Tetragonal CaIn2As from first principles

This crystal was modelled from CaIn2Bi (P4/mmm) by replacing Bi by As.

How was it computed?
r2SCAN: meta-GGA DFT (our DFT code), gave the structure
HSE06: hybrid DFT (our DFT code), relaxed for itself
PBEsol: plane-wave DFT (our DFT code), relaxed for itself

Computing times, on virtual CPUs of a shared AMD EPYC server
Method | k-points | One run
r2SCAN (our DFT code) | 9×9×8 | 28 s on 1 CPU
r2SCAN (VASP) | 9×9×8 | not given
PBEsol (our DFT code) | 9×9×8 | 18 s on 1 CPU
HLE17 (VASP) | 9×9×8 | not given
LAK (VASP) | 9×9×8 | not given
sX-LDA (VASP) | 8×8×6 | not given
HSE06 (our DFT code) | 7×7×7 | 55 s on 4 CPUs
RPA@r2SCAN (VASP) | n/a | not given
One run is the wall time to compute the 4-atom cell from scratch, at fixed geometry with those k-points, plus any analysis of its bands, orbitals and charges, which differs between methods. sX-LDA (VASP) takes its exact exchange from every second k-point along each axis. The RPA's time for a cell covers about twenty starts of its program, on the primitive cell and several k-meshes, which count as one run.

A machine-learned potential finds that this structure, once disturbed, distorts and gains at least 37 meV per atom. r2SCAN: This metal's shear constants change too much with the k-mesh or smearing to give. HSE06 tends to make a metal's bands too wide and its moments too large, so a GGA is often nearer to measurement. The density of states is a broadened average over interpolated bands, and can be 20% or more from the value at the Fermi level itself.

Where are the atoms?
The crystal is tetragonal (P4/mmm). Its primitive cell in POSCAR format:
CaIn2As
1.0
4.3443 0 0
0 4.3443 0
0 0 5.2405
Ca In As
1 2 1
Direct
0 0 0
0 0.5 0.5
0.5 0 0.5
0.5 0.5 0

What is known of its stability?
At 0 K, PBEsol finds it unstable, with imaginary vibration at the zone centre (down to 62i cm⁻¹). The RPA's numerical error is about 5 meV per atom in a crystal with a clear gap and 15 in one without, or at times three times that, so it doesn't resolve smaller differences. In RPA@r2SCAN (VASP), at the r2SCAN geometry, this crystal's formation energy from the elements is −0.441 eV/atom.

What does the calculation predict?
Property | r2SCAN | HSE06 | PBEsol
Formation energy (eV/atom) | −0.512 | −0.441 | −0.461
Volume per atom (Å³) | 24.73 | 25.02 | 23.69
Bulk modulus (GPa) | 44 | 42 | 46
Density of states at E_F (states/eV per atom) | 0.36 | 0.34 | 0.40
Shear modulus (GPa) | n/a | n/a | 14
Debye temperature from elasticity (K) | n/a | n/a | 181

It has no band gap in r2SCAN, and the states at the Fermi level are mainly In p and As p. It has none in sX-LDA or HSE06 either.